Tetragonal PtNiSi from first principles

PtNiSi was derived from IrNiSi (P42/mmc) by replacing Ir by Pt.

Method
The geometry is from r2SCAN (500 eV cutoff) under symmetry constraints. Values from the hybrid HSE06 follow a separate relaxation.

Computing times, on virtual CPUs of a shared AMD EPYC server
Method | k-points | One run
r2SCAN | 9×9×6 | 29 s on 1 CPU
r2SCAN+rVV10 | 9×9×6 | 24 s on 1 CPU
HSE06 | 7×7×5 | 56 s on 2 CPUs
PBEsol+DMFT (w2dynamics) | 12×12×8 | not given
One run is the wall time to compute the 6-atom cell from scratch, at fixed geometry with those k-points, plus any analysis of its bands, orbitals and charges, which differs between methods. DMFT's k-points and times are for primitive cells, which can have fewer atoms, and one run covers its bands and all the iterations of its loop.

The properties listed below are for a state with no moment on Ni. The plasma energy is the unscreened one, from the bands' slopes on the Fermi surface, which was sampled on a fine grid of its own, and not on the k-mesh. It is not the plasmon's energy, which is shifted by transitions between bands. Among metals that have been measured, Drude fits to optical data mostly come within 10% of such values for simple and noble metals. They are up to about 40% lower for transition metals and their compounds, and lower still for strongly correlated ones. The mean over directions is a root mean square. Spin-orbit coupling can matter with Pt: in tests on metals with 5d elements, it lowered the plasma energy by 5% typically and 17% at most. The resistivity is only the part that phonons cause in a perfect, ordered crystal, by the Boltzmann equation with harmonic phonons and no thermal expansion. In tests, half of 74 compounds measured 1.1 to 2 times r2SCAN's value, or 1.2 to 2.1 times PBEsol's, in part from their defects. A quarter measured more, carbides often several times as much, and a few about a third less than was computed. Spin-orbit coupling is left out, and can matter with Pt: in tests with Ta, W, Re, Ir and Pt, leaving it out put the resistivity 4 to 36% low. The mean over directions is the inverse of the mean conductivity, and is near a polycrystal's value. HSE06 tends to make a metal's bands too wide and its moments too large, so a GGA is often nearer to measurement.

Structure
The crystal is tetragonal (P42/mmc). Its primitive cell in POSCAR format:
PtNiSi
1.0
3.7948 0 0
0 3.7948 0
0 0 5.8118
Si Ni Pt
2 2 2
Direct
0 0.5 0
0.5 0 0.5
0 0 0.25
0 0 0.75
0.5 0.5 0.25
0.5 0.5 0.75

Stability
At 0 K, r2SCAN finds no imaginary vibration in a supercell of 192 atoms.

Properties
Method | Formation energy (eV/atom) | Volume per atom (Å³) | Resistivity from phonons at 300 K (mean over directions), in μΩ cm | Drude plasma energy (mean over directions), in eV
r2SCAN | −0.570 | 13.95 | 7.46 | 6.12
HSE06 | −0.619 | 13.85 | n/a | n/a

It has no band gap in r2SCAN. It has none in HSE06 either. Dynamical mean-field theory (PBEsol+DMFT in w2dynamics; U = 8.5 eV and J = 0.93 eV on Ni d) describes the paramagnet at 600 K. Such results depend on U and J. The paramagnet is a Fermi liquid. It has a mass enhancement of 1.1 and no large unscreened d moment.

Experiment
A sample of this composition has been made, with a cell that fits P-62m (Ackerbauer, 2009).